Relaxed structures: TiPtGe

A uniaxial stress strained TiPtGe along [001]. Positive strain is tensile. The atoms and the rest of the lattice relaxed, so that the only stress is the imposed one.

TiPtGe (F-43m), -1% uniaxial strain along [001], relaxed in HSE06 (VASP):
{"group": "I-4m2", "cell": {"a": 4.21, "c": 5.872}, "sites": [["Ge", "2b", 0, 0, 0.5], ["Pt", "2d", 0, 0.5, 0.75], ["Ti", "2a", 0, 0, 0]]}

TiPtGe (F-43m), -1% uniaxial strain along [001], relaxed in PBEsol (Quantum ESPRESSO):
{"group": "I-4m2", "cell": {"a": 4.198, "c": 5.855}, "sites": [["Ge", "2b", 0, 0, 0.5], ["Pt", "2d", 0, 0.5, 0.75], ["Ti", "2a", 0, 0, 0]]}

TiPtGe (F-43m), -1% uniaxial strain along [001], relaxed in r2SCAN (VASP):
{"group": "I-4m2", "cell": {"a": 4.223, "c": 5.89}, "sites": [["Ge", "2b", 0, 0, 0.5], ["Pt", "2d", 0, 0.5, 0.75], ["Ti", "2a", 0, 0, 0]]}

TiPtGe (F-43m), -1% uniaxial strain along [001], relaxed in LDA (VASP):
{"group": "I-4m2", "cell": {"a": 4.181, "c": 5.831}, "sites": [["Ge", "2b", 0, 0, 0.5], ["Pt", "2d", 0, 0.5, 0.75], ["Ti", "2a", 0, 0, 0]]}

TiPtGe (F-43m), -1% uniaxial strain along [001], relaxed in SOGGA11 (VASP):
{"group": "I-4m2", "cell": {"a": 4.249, "c": 5.927}, "sites": [["Ge", "2b", 0, 0, 0.5], ["Pt", "2d", 0, 0.5, 0.75], ["Ti", "2a", 0, 0, 0]]}

TiPtGe (F-43m), -1% uniaxial strain along [001], relaxed in WC (SIESTA):
{"group": "I-4m2", "cell": {"a": 4.219, "c": 5.884}, "sites": [["Ge", "2b", 0, 0, 0.5], ["Pt", "2d", 0, 0.5, 0.75], ["Ti", "2a", 0, 0, 0]]}

TiPtGe (F-43m), +1% uniaxial strain along [001], relaxed in HSE06 (VASP):
{"group": "I-4m2", "cell": {"a": 4.179, "c": 5.991}, "sites": [["Ge", "2b", 0, 0, 0.5], ["Pt", "2d", 0, 0.5, 0.75], ["Ti", "2a", 0, 0, 0]]}

TiPtGe (F-43m), +1% uniaxial strain along [001], relaxed in PBEsol (Quantum ESPRESSO):
{"group": "I-4m2", "cell": {"a": 4.166, "c": 5.974}, "sites": [["Ge", "2b", 0, 0, 0.5], ["Pt", "2d", 0, 0.5, 0.75], ["Ti", "2a", 0, 0, 0]]}

TiPtGe (F-43m), +1% uniaxial strain along [001], relaxed in r2SCAN (VASP):
{"group": "I-4m2", "cell": {"a": 4.191, "c": 6.009}, "sites": [["Ge", "2b", 0, 0, 0.5], ["Pt", "2d", 0, 0.5, 0.75], ["Ti", "2a", 0, 0, 0]]}

TiPtGe (F-43m), +1% uniaxial strain along [001], relaxed in LDA (VASP):
{"group": "I-4m2", "cell": {"a": 4.148, "c": 5.949}, "sites": [["Ge", "2b", 0, 0, 0.5], ["Pt", "2d", 0, 0.5, 0.75], ["Ti", "2a", 0, 0, 0]]}

TiPtGe (F-43m), +1% uniaxial strain along [001], relaxed in SOGGA11 (VASP):
{"group": "I-4m2", "cell": {"a": 4.219, "c": 6.047}, "sites": [["Ge", "2b", 0, 0, 0.5], ["Pt", "2d", 0, 0.5, 0.75], ["Ti", "2a", 0, 0, 0]]}

TiPtGe (F-43m), +1% uniaxial strain along [001], relaxed in WC (SIESTA):
{"group": "I-4m2", "cell": {"a": 4.187, "c": 6.003}, "sites": [["Ge", "2b", 0, 0, 0.5], ["Pt", "2d", 0, 0.5, 0.75], ["Ti", "2a", 0, 0, 0]]}

TiPtGe (F-43m), +2% uniaxial strain along [001], relaxed in HSE06 (VASP):
{"group": "I-4m2", "cell": {"a": 4.163, "c": 6.05}, "sites": [["Ge", "2b", 0, 0, 0.5], ["Pt", "2d", 0, 0.5, 0.75], ["Ti", "2a", 0, 0, 0]]}

TiPtGe (F-43m), +2% uniaxial strain along [001], relaxed in PBEsol (Quantum ESPRESSO):
{"group": "I-4m2", "cell": {"a": 4.15, "c": 6.033}, "sites": [["Ge", "2b", 0, 0, 0.5], ["Pt", "2d", 0, 0.5, 0.75], ["Ti", "2a", 0, 0, 0]]}

TiPtGe (F-43m), +2% uniaxial strain along [001], relaxed in r2SCAN (VASP):
{"group": "I-4m2", "cell": {"a": 4.176, "c": 6.069}, "sites": [["Ge", "2b", 0, 0, 0.5], ["Pt", "2d", 0, 0.5, 0.75], ["Ti", "2a", 0, 0, 0]]}

TiPtGe (F-43m), +2% uniaxial strain along [001], relaxed in LDA (VASP):
{"group": "I-4m2", "cell": {"a": 4.133, "c": 6.008}, "sites": [["Ge", "2b", 0, 0, 0.5], ["Pt", "2d", 0, 0.5, 0.75], ["Ti", "2a", 0, 0, 0]]}

TiPtGe (F-43m), +2% uniaxial strain along [001], relaxed in SOGGA11 (VASP):
{"group": "I-4m2", "cell": {"a": 4.204, "c": 6.107}, "sites": [["Ge", "2b", 0, 0, 0.5], ["Pt", "2d", 0, 0.5, 0.75], ["Ti", "2a", 0, 0, 0]]}

TiPtGe (F-43m), +2% uniaxial strain along [001], relaxed in WC (SIESTA):
{"group": "I-4m2", "cell": {"a": 4.17, "c": 6.063}, "sites": [["Ge", "2b", 0, 0, 0.5], ["Pt", "2d", 0, 0.5, 0.75], ["Ti", "2a", 0, 0, 0]]}

TiPtGe (F-43m), +2% uniaxial strain along [001], other dimensions held, relaxed in HSE06 (VASP):
{"group": "I-4m2", "cell": {"a": 4.194, "c": 6.05}, "sites": [["Ge", "2b", 0, 0, 0.5], ["Pt", "2d", 0, 0.5, 0.75], ["Ti", "2a", 0, 0, 0]]}

TiPtGe (F-43m), +2% uniaxial strain along [001], other dimensions held, relaxed in PBEsol (Quantum ESPRESSO):
{"group": "I-4m2", "cell": {"a": 4.182, "c": 6.033}, "sites": [["Ge", "2b", 0, 0, 0.5], ["Pt", "2d", 0, 0.5, 0.75], ["Ti", "2a", 0, 0, 0]]}

TiPtGe (F-43m), +2% uniaxial strain along [001], other dimensions held, relaxed in r2SCAN (VASP):
{"group": "I-4m2", "cell": {"a": 4.207, "c": 6.069}, "sites": [["Ge", "2b", 0, 0, 0.5], ["Pt", "2d", 0, 0.5, 0.75], ["Ti", "2a", 0, 0, 0]]}

TiPtGe (F-43m), +2% uniaxial strain along [001], other dimensions held, relaxed in LDA (VASP):
{"group": "I-4m2", "cell": {"a": 4.165, "c": 6.008}, "sites": [["Ge", "2b", 0, 0, 0.5], ["Pt", "2d", 0, 0.5, 0.75], ["Ti", "2a", 0, 0, 0]]}

TiPtGe (F-43m), +2% uniaxial strain along [001], other dimensions held, relaxed in SOGGA11 (VASP):
{"group": "I-4m2", "cell": {"a": 4.234, "c": 6.107}, "sites": [["Ge", "2b", 0, 0, 0.5], ["Pt", "2d", 0, 0.5, 0.75], ["Ti", "2a", 0, 0, 0]]}

TiPtGe (F-43m), +2% uniaxial strain along [001], other dimensions held, relaxed in WC (SIESTA):
{"group": "I-4m2", "cell": {"a": 4.203, "c": 6.063}, "sites": [["Ge", "2b", 0, 0, 0.5], ["Pt", "2d", 0, 0.5, 0.75], ["Ti", "2a", 0, 0, 0]]}
